Computed properties of AlP3O9 (Cc)

AlP3O9 was derived from InP3O9 (Cc) by replacing In by Al.

Method
VASP relaxed the cell in PBE, with PBE PAW potentials (O, Al, P), a 520 eV cutoff, Gaussian smearing of 0.02 eV. That geometry also served for the hybrid HSE06@PBE (GPAW). A copy was also relaxed with the machine-learned potential MACE-MPA-0.

Computing times, on virtual CPUs of a shared server
Method | k-points | One run
PBE (VASP) | 4×4×3 | not given
mBJ (VASP) | 4×4×3 | not given
HSE06@PBE (GPAW) | 2×2×2 | 6.3 min on 6 CPUs
MACE-MPA-0 | n/a | under 1 s on 1 CPU
One run is the wall time to compute the 26-atom cell from scratch, at fixed geometry with those k-points, plus any analysis of its bands, orbitals and charges, which differs between methods.

The formation energy's elemental references include orthorhombic P.

Properties
Method | Band gap (eV) | Formation energy (eV/atom) | Volume per atom (Å³) | Bulk modulus (GPa)
PBE | 5.61 | −2.353 | 12.16 | n/a
HSE06@PBE | 7.65 | n/a | n/a | n/a
MACE-MPA-0 | n/a | −2.522 | 12.20 | 70

In PBE the gap is indirect; the valence edge is mainly O p; the conduction edge is mainly O s and P s.

Experiment
A sample of this composition has been made, with a cell that fits I-43d (Goj et al., 2022).

Stability
At 0 K, MACE-MPA-0 finds no imaginary vibration at the zone centre.

Structure
data_AlP3O9
_symmetry_space_group_name_H-M 'Cc'
_symmetry_Int_Tables_number 9
_cell_length_a 13.071
_cell_length_b 6.395
_cell_length_c 9.382
_cell_angle_alpha 90
_cell_angle_beta 126.26
_cell_angle_gamma 90
loop_
_atom_site_label
_atom_site_fract_x
_atom_site_fract_y
_atom_site_fract_z
O1 0.4257 0.1717 0.8063
O2 0.3956 0.0945 0.0928
O3 0.0358 0.2953 0.1559
O4 0.151 0.0313 0.8356
O5 0.1074 0.563 0.3997
O6 0.2775 0.6245 0.3401
O7 0.3565 0.4684 0.1716
O8 0.2177 0.1517 0.159
O9 0.0104 0.0326 0.5027
P1 0.1142 0.0913 0.1756
P2 0.3831 0.601 0.3213
P3 0.4943 0.0411 0.7412
Al1 0.2494 0.7418 0.4995